Pt2Cu5 (R-3m)

This crystal was modelled from Ni2Cu5 (R-3m; itself made from Cu by substitution) by replacing Ni by Pt.

VASP relaxed the cell in PBE, with PBE PAW potentials (Cu, Pt), a 500 eV cutoff, Gaussian smearing of 0.1 eV. A copy was also relaxed with the machine-learned potential PET-OMat-S.

Computing times, on virtual CPUs of a shared Intel Xeon (Granite Rapids) server
Method | k-points | One run
PBE (VASP) | 18×18×18 | not given
r2SCAN (our DFT code) | 18×18×18 | 2.3 min on 4 CPUs
PET-OMat-S | n/a | under 1 s on 1 CPU
One run is the wall time to compute the 7-atom cell from scratch, at fixed geometry with those k-points, plus any analysis of its bands, orbitals and charges, which differs between methods.

The density of states is a broadened average over interpolated bands, and can be 20% or more from the value at the Fermi level itself.

Formation energy (eV/atom): PBE gives −0.077, PET-OMat-S gives −0.078
Volume per atom (Å³): PBE gives 13.30, PET-OMat-S gives 13.16
Bulk modulus (GPa): PET-OMat-S gives 170
Density of states at E_F (states/eV per atom): PBE gives 0.37

It has no band gap in PBE, and the states at the Fermi level are mainly Pt d and Cu d.

At 0 K, PET-OMat-S finds no imaginary vibration at the zone centre.

The crystal is trigonal (R-3m). Its primitive cell in extended XYZ format, in Å:
7
Lattice="1.3467 2.3326 0 -1.3467 2.3326 0 0 -1.5551 14.8141" pbc="T T T"
Pt 0 3.11 2.187
Pt 0 0 12.627
Cu 0 3.11 8.42
Cu 0 0 6.394
Cu 0 1.555 4.385
Cu 0 0 0
Cu 0 1.555 10.429